Relaxed structures: YNbO4

Biaxial strain was applied to YNbO4 in the (001) plane. Positive strain is tensile. Indices refer to the conventional cell of the ordered crystal (P2/c). The atoms and the rest of the lattice relaxed, so that the only stress is the imposed one.

YNbO4 (P2/c), +0.8% biaxial strain in the (001) plane, relaxed in PBEsol (Quantum ESPRESSO):
{"group": "P2/c", "cell": {"a": 5.132, "b": 5.439, "c": 5.255, "beta": 96.35}, "sites": [["Nb", "2f", 0.5, 0.3003, 0.25], ["O", "4g", 0.2512, 0.0808, 0.0983], ["O", "4g", 0.2653, 0.4402, 0.4857], ["Y", "2e", 0, 0.24, 0.75]]}

YNbO4 (P2/c), +1.6% biaxial strain in the (001) plane, relaxed in PBEsol (Quantum ESPRESSO):
{"group": "P2/c", "cell": {"a": 5.173, "b": 5.482, "c": 5.227, "beta": 96.5}, "sites": [["Nb", "2f", 0.5, 0.3018, 0.25], ["O", "4g", 0.2508, 0.0839, 0.0996], ["O", "4g", 0.2672, 0.4384, 0.4894], ["Y", "2e", 0, 0.2397, 0.75]]}

YNbO4 (P2/c), +2.4% biaxial strain in the (001) plane, relaxed in PBEsol (Quantum ESPRESSO):
{"group": "P2/c", "cell": {"a": 5.213, "b": 5.526, "c": 5.198, "beta": 96.59}, "sites": [["Nb", "2f", 0.5, 0.3029, 0.25], ["O", "4g", 0.2505, 0.0871, 0.1003], ["O", "4g", 0.2693, 0.4365, 0.4932], ["Y", "2e", 0, 0.2394, 0.75]]}

YNbO4 (P2/c), +2.4% biaxial strain in the (001) plane, other dimensions held, relaxed in PBEsol (Quantum ESPRESSO):
{"group": "P2/c", "cell": {"a": 5.213, "b": 5.526, "c": 5.285, "beta": 96.27}, "sites": [["Nb", "2f", 0.5, 0.3032, 0.25], ["O", "4g", 0.2506, 0.0886, 0.1007], ["O", "4g", 0.2691, 0.4361, 0.4915], ["Y", "2e", 0, 0.2388, 0.75]]}
